Relaxed structures: Ba3SrTaNbO9

In Ba3SrTaNbO9, every O atom was replaced by S or Se. Each began in the structure of Ba3SrTaNbO9, and the atoms and the lattice relaxed within its symmetry.

Ba3SrTaNbS9 (P3m1), unstable to distortion according to a learned potential, relaxed in HSE06:
{"group": "P3m1", "cell": {"a": 6.958, "c": 9.77}, "sites": [["Ba", "1a", 0, 0, 0.0072], ["Ba", "1b", "1/3", "2/3", 0.2455], ["Ba", "1c", "2/3", "1/3", 0.7559], ["Nb", "1b", "1/3", "2/3", 0.826], ["S", "3d", 0.1676, 0.3353, 0.7098], ["S", "3d", 0.3365, 0.1683, 0.2899], ["S", "3d", 0.5004, 0.0008, 0.0004], ["Sr", "1a", 0, 0, 0.4973], ["Ta", "1c", "2/3", "1/3", 0.1678]]}

Ba3SrTaNbS9 (P3m1), unstable to distortion according to a learned potential, relaxed in PBEsol:
{"group": "P3m1", "cell": {"a": 6.855, "c": 9.755}, "sites": [["Ba", "1a", 0, 0, 0.0052], ["Ba", "1b", "1/3", "2/3", 0.2458], ["Ba", "1c", "2/3", "1/3", 0.7553], ["Nb", "1b", "1/3", "2/3", 0.8293], ["S", "3d", 0.1649, 0.3298, 0.7113], ["S", "3d", 0.3316, 0.1658, 0.2885], ["S", "3d", 0.5003, 0.0006, 0.0004], ["Sr", "1a", 0, 0, 0.4979], ["Ta", "1c", "2/3", "1/3", 0.166]]}

Ba3SrTaNbS9 (P3m1), unstable to distortion according to a learned potential, relaxed in r2SCAN:
{"group": "P3m1", "cell": {"a": 6.989, "c": 9.711}, "sites": [["Ba", "1a", 0, 0, 0.0059], ["Ba", "1b", "1/3", "2/3", 0.2512], ["Ba", "1c", "2/3", "1/3", 0.7499], ["Nb", "1b", "1/3", "2/3", 0.8269], ["S", "3d", 0.1679, 0.3357, 0.7078], ["S", "3d", 0.3378, 0.1689, 0.2919], ["S", "3d", 0.5006, 0.0012, 0.0006], ["Sr", "1a", 0, 0, 0.4974], ["Ta", "1c", "2/3", "1/3", 0.1678]]}

Ba3SrTaNbSe9 (P3m1), unstable to distortion according to a learned potential, relaxed in HSE06:
{"group": "P3m1", "cell": {"a": 7.253, "c": 10.322}, "sites": [["Ba", "1a", 0, 0, 0.01], ["Ba", "1b", "1/3", "2/3", 0.2396], ["Ba", "1c", "2/3", "1/3", 0.7633], ["Nb", "1b", "1/3", "2/3", 0.8238], ["Se", "3d", 0, 0.5, 0.0006], ["Se", "3d", 0.1654, 0.3307, 0.7095], ["Se", "3d", 0.3329, 0.1665, 0.2896], ["Sr", "1a", 0, 0, 0.4966], ["Ta", "1c", "2/3", "1/3", 0.1678]]}

Ba3SrTaNbSe9 (P3m1), unstable to distortion according to a learned potential, relaxed in PBEsol:
{"group": "P3m1", "cell": {"a": 7.138, "c": 10.303}, "sites": [["Ba", "1a", 0, 0, 0.0077], ["Ba", "1b", "1/3", "2/3", 0.2403], ["Ba", "1c", "2/3", "1/3", 0.7622], ["Nb", "1b", "1/3", "2/3", 0.8274], ["Se", "3d", 0.0004, 0.5002, 0.0005], ["Se", "3d", 0.1625, 0.325, 0.7111], ["Se", "3d", 0.328, 0.164, 0.2882], ["Sr", "1a", 0, 0, 0.4973], ["Ta", "1c", "2/3", "1/3", 0.1657]]}

Ba3SrTaNbSe9 (P3m1), unstable to distortion according to a learned potential, relaxed in r2SCAN:
{"group": "P3m1", "cell": {"a": 7.286, "c": 10.248}, "sites": [["Ba", "1a", 0, 0, 0.0087], ["Ba", "1b", "1/3", "2/3", 0.2447], ["Ba", "1c", "2/3", "1/3", 0.7576], ["Nb", "1b", "1/3", "2/3", 0.8246], ["Se", "3d", 0.1657, 0.3314, 0.7073], ["Se", "3d", 0.3344, 0.1672, 0.2919], ["Se", "3d", 0.5002, 0.0005, 0.0007], ["Sr", "1a", 0, 0, 0.4967], ["Ta", "1c", "2/3", "1/3", 0.168]]}
